Hexagonal Zr6IrTeSe from first principles

Zr6IrTeSe was built from Zr6IrTe2 (P-62m) by replacing 50% of the Te by Se in an ordered pattern.

The geometry is from r2SCAN (VASP, 450 eV cutoff) under symmetry constraints. Single-point runs followed with SOGGA (VASP). Values from PBEsol (VASP) and the machine-learned potential PET-OMat-S follow a separate relaxation.

Computing times, on virtual CPUs of a shared Intel Xeon server
Method | k-points | One run
r2SCAN (VASP) | 5×5×5 | not given
r2SCAN (GPAW) | 5×5×5 | 15 min on 8 CPUs
PBEsol (VASP) | 5×5×5 | not given
SOGGA (VASP) | 5×5×5 | not given
PET-OMat-S | n/a | under 1 s on 1 CPU
One run is the wall time to compute the 18-atom cell from scratch, at fixed geometry with those k-points, plus any analysis of its bands, orbitals and charges, which differs between methods.

SOGGA is a GGA for solids, which keeps the gradient expansion to second order. The density of states is a broadened average over interpolated bands, and can be 20% or more from the value at the Fermi level itself. The k-mesh alone can make changes of about 3% in the density of states, so its trend here is hardly resolved.

Hexagonal, P-62c (No. 190), with a = 7.696 Å, c = 7.357 Å
Zr 6g (0, 0.4115, 0), 6h (0.2483, 0.2544, 1/4)
Se 2c (1/3, 2/3, 1/4)
Te 2d (2/3, 1/3, 1/4)
Ir 2a (0, 0, 0)

Property | r2SCAN | PBEsol | PET-OMat-S | SOGGA
Formation energy (eV/atom) | −0.844 | −0.801 | −0.710 | n/a
Volume per atom (Å³) | 20.96 | 20.32 | 21.11 | n/a
Bulk modulus (GPa) | n/a | n/a | 113 | n/a
Density of states within 0.4 eV of E_F (states/eV per atom) | 0.62 | 0.70 | n/a | 0.71

It has no band gap in r2SCAN, and the states at the Fermi level are mainly Zr d.

At 0 K, PET-OMat-S finds no imaginary vibration at the zone centre. Its r2SCAN energy of mixing from Zr6IrTe2 and Zr6IrSe2 in the P-62m structure is +13 meV/atom.